Relaxed structures: YZrN2

Films of YZrN2 with (110) faces were cut to different thicknesses. Each has the bulk's composition, and bare surfaces. Indices refer to the conventional cell of the ordered crystal (P4/mmm). On the cubic axes of the simpler crystal in which Y and Zr aren't told apart, (110) is of the type {100}. The in-plane lattice was held at the bulk's, and all atoms relaxed.

The (110) surface of YZrN2 (P4/mmm), 4.7 Å film, relaxed in r2SCAN:
8
Lattice="4.7167 0 0 0 4.7293 0 0 0 15.3459" pbc="T T F"
Y 0 2.365 6.398
N 0 0 6.575
N 2.358 2.365 6.577
Zr 2.358 0 6.656
Zr 2.358 2.365 8.69
N 2.358 0 8.769
N 0 2.365 8.771
Y 0 0 8.947

The (110) surface of YZrN2 (P4/mmm), 4.7 Å film, relaxed in PBEsol:
8
Lattice="4.68 0 0 0 4.6918 0 0 0 15.3459" pbc="T T F"
Y 0 2.346 6.432
N 0 0 6.566
N 2.34 2.346 6.557
Zr 2.34 0 6.663
Zr 2.34 2.346 8.683
N 2.34 0 8.789
N 0 2.346 8.78
Y 0 0 8.914

The (110) surface of YZrN2 (P4/mmm), 7.0 Å film, relaxed in r2SCAN:
12
Lattice="4.7167 0 0 0 4.7293 0 0 0 17.6918" pbc="T T F"
Y 0 2.365 6.431
N 0 0 6.469
N 2.358 2.365 6.56
Zr 2.358 0 6.693
Y 0 0 8.846
N 2.358 0 8.846
N 0 2.365 8.846
Zr 2.358 2.365 8.846
Zr 2.358 0 10.999
N 2.358 2.365 11.132
N 0 0 11.223
Y 0 2.365 11.261

The (110) surface of YZrN2 (P4/mmm), 7.0 Å film, relaxed in PBEsol:
12
Lattice="4.68 0 0 0 4.6918 0 0 0 17.6918" pbc="T T F"
N 0 0 6.483
Y 0 2.346 6.459
N 2.34 2.346 6.578
Zr 2.34 0 6.705
Y 0 0 8.846
N 2.34 0 8.846
N 0 2.346 8.846
Zr 2.34 2.346 8.846
Zr 2.34 0 10.986
N 2.34 2.346 11.114
N 0 0 11.209
Y 0 2.346 11.233

The (110) surface of YZrN2 (P4/mmm), 9.4 Å film, relaxed in r2SCAN:
16
Lattice="4.7167 0 0 0 4.7293 0 0 0 20.0377" pbc="T T F"
Y 0 2.365 6.44
N 0 0 6.485
N 2.358 2.365 6.574
Zr 2.358 0 6.687
N 2.358 0 8.777
N 0 2.365 8.764
Y 0 0 8.872
Zr 2.358 2.365 8.882
Zr 2.358 0 11.156
Y 0 2.365 11.166
N 0 0 11.274
N 2.358 2.365 11.261
Zr 2.358 2.365 13.351
N 2.358 0 13.464
Y 0 0 13.598
N 0 2.365 13.553

The (110) surface of YZrN2 (P4/mmm), 9.4 Å film, relaxed in PBEsol:
16
Lattice="4.68 0 0 0 4.6918 0 0 0 20.0377" pbc="T T F"
N 0 0 6.51
Y 0 2.346 6.47
N 2.34 2.346 6.594
Zr 2.34 0 6.712
N 2.34 0 8.796
N 0 2.346 8.771
Y 0 0 8.881
Zr 2.34 2.346 8.889
Zr 2.34 0 11.149
Y 0 2.346 11.156
N 2.34 2.346 11.241
N 0 0 11.266
Zr 2.34 2.346 13.326
N 2.34 0 13.444
N 0 2.346 13.527
Y 0 0 13.568
